Crystal record: HgZnSeTe (P1)

This crystal was derived from CdZnSeTe (Cc) by replacing Cd by Hg, then rearranging the Zn and Hg atoms into a pattern of space group P1.

VASP relaxed the cell in HSE06, with PBE PAW potentials (Zn, Se, Te_GW, Hg), a 450 eV cutoff, Gaussian smearing of 0.02 eV, 25% exact exchange screened at 0.2 1/Å, and energies, forces and stresses corrected to twice the k-points along each axis by r2SCAN's change. A copy was also relaxed with r2SCAN (VASP).

Computing times, on virtual CPUs of a shared Intel Xeon server
Method | k-points | One run
HSE06 (VASP) | 2×2×2 | 4.7 min on 16 CPUs
r2SCAN (VASP) | 4×4×3 | 4.1 min on 12 CPUs
One run is the wall time to compute the 16-atom cell from scratch, at fixed geometry with those k-points, plus any analysis of its bands, orbitals and charges, which differs between methods. Semilocal runs correct the energies, forces and stresses of HSE06 (VASP) for a coarse k-mesh, and a single run's time leaves them out.

Spin-orbit coupling is left out of the properties listed below, though the crystal holds Hg and Te. The HSE06 k-mesh is coarse, which can put its gap about 0.05 eV off.

Triclinic, P1 (No. 1), with a = 7.505 Å, b = 7.545 Å, c = 8.691 Å, α = 90.0°, β = 90.1°, γ = 109.5°
Zn (0.138, 0.636, 0.719), (0.638, 0.138, 0.229), (0.634, 0.638, 0.497), (0.112, 0.613, 0.253)
Hg (0.115, 0.110, 0.480), (0.617, 0.621, 0.988), (0.132, 0.129, 0.006), (0.613, 0.114, 0.741)
Se (0.991, 0.733, 0.488), (0.508, 0.243, 0.000), (0.490, 0.736, 0.726), (0.987, 0.262, 0.241)
Te (0.494, 0.761, 0.253), (0.008, 0.264, 0.741), (0.015, 0.737, 0.986), (0.509, 0.264, 0.475)

Property | HSE06 | r2SCAN
Band gap (eV) | 0.88 | 0.42
Formation energy (eV/atom) | −0.496 | −0.437
Volume per atom (Å³) | 29.00 | 28.79

In HSE06 the valence edge is mainly Te p and Se p. PBEsol in the program GPAW disagrees on the band gap, giving 0.06 eV. Local-orbital AM05 in the program SIESTA disagrees on the band gap, giving 0.17 eV.

At 0 K, the machine-learned potential MACE-MPA-0+D3(BJ) finds no imaginary vibration at the zone centre. In HSE06 another ordering, of space group Cc, lies 8 meV/atom lower.